Relaxed structures: In2AlP3

One point defect at a time was put into In2AlP3: Al vacancy; P vacancy (next to 3 Al and 1 In); In vacancy (site 1 of 2). The perfect cell has 24 atoms. Its lattice was held, and the atoms relaxed.

In2AlP3 (P21), relaxed in PBEsol:
{"group": "P2_1", "cell": {"a": 4.05, "b": 6.634, "c": 10.729, "beta": 100.88}, "sites": [["Al", "2a", 0.2759, 0.9977, 0.5515], ["In", "2a", 0.0582, 0.5022, 0.1167], ["In", "2a", 0.3837, 0.4994, 0.767], ["P", "2a", 0.0554, 0.8821, 0.1113], ["P", "2a", 0.2701, 0.3617, 0.5404], ["P", "2a", 0.3816, 0.8819, 0.7628]]}

A neutral Al vacancy in In2AlP3 (P21), 24-atom cell, relaxed in PBEsol:
23
Lattice="-4.0502 0 6.634 -4.0502 0 -6.634 -2.0251 -10.5358 0" pbc="T T T"
P -6.074 -9.414 -5.688
Al -4.051 -5.956 -3.377
In -6.085 -2.529 -3.252
In -6.261 -9.288 -3.105
P -4.039 -8.126 -2.458
P -6.132 -4.981 -2.474
P -4.056 -1.244 -2.454
In -8.094 -8.382 -0.278
Al -1.976 -4.852 0.001
Al -6.131 -4.828 0.01
In -4.055 -8.188 0.083
In -8.131 -1.271 0.074
In -4.019 -1.309 0.08
P -8.099 -5.95 0.812
P -6.09 -2.592 0.794
P -2.009 -2.641 0.827
P -6.073 -9.439 0.942
P -4.061 -5.749 0.978
P -4.073 -5.977 3.302
In -6.067 -2.481 3.335
In -5.862 -9.261 3.522
P -6.026 -4.946 4.143
P -4.043 -1.214 4.169

A neutral P vacancy (next to 3 Al and 1 In) in In2AlP3 (P21), 24-atom cell, spin-polarized, relaxed in PBEsol:
23
Lattice="-4.0502 0 6.634 -4.0502 0 -6.634 -2.0251 -10.5358 0" pbc="T T T"
P -6.262 -9.276 -5.908
In -6.026 -9.293 -3.396
Al -4.056 -5.91 -3.407
In -6.093 -2.421 -3.364
P -4.043 -1.169 -2.575
P -8.1 -8.151 -2.5
P -6.026 -4.824 -2.452
P -4.061 -8.026 -2.442
Al -6.043 -4.869 -0.016
Al -2.046 -4.909 -0.026
In -8.137 -1.247 0.013
In -4.009 -1.173 -0.032
In -8.102 -8.262 0.072
In -4.045 -7.355 0.121
P -6.029 -2.568 0.719
P -2.071 -2.642 0.738
P -5.893 -9.254 0.75
P -8.093 -5.795 0.826
In -6.134 -9.292 3.266
In -6.056 -2.428 3.257
Al -4.049 -5.879 3.839
P -4.056 -1.161 4.105
P -6.128 -4.832 4.177

A neutral In vacancy (site 1 of 2) in In2AlP3 (P21), 24-atom cell, spin-polarized, relaxed in PBEsol:
23
Lattice="-4.0502 0 6.634 -4.0502 0 -6.634 -2.0251 -10.5358 0" pbc="T T T"
P -6.089 -9.366 -5.87
In -6.07 -9.4 -3.322
Al -4.05 -5.748 -3.284
In -6.087 -2.385 -3.306
P -4.042 -8.026 -2.555
P -3.849 -1.311 -2.646
P -6.073 -4.789 -2.346
In -4.073 -1.252 -0.103
In -8.073 -1.243 -0.106
In -8.093 -8.073 0.013
In -4.053 -8.044 -0.006
Al -2.016 -4.717 0.023
Al -6.069 -4.61 0.099
P -6.06 -9.378 0.764
P -2.021 -2.469 0.78
P -8.087 -5.679 0.935
P -4.05 -5.667 0.942
P -6.077 -2.383 0.959
In -6.092 -9.419 3.316
Al -4.043 -5.765 3.358
P -4.28 -1.331 3.986
P -4.065 -8.059 4.096
P -6.069 -4.859 4.269
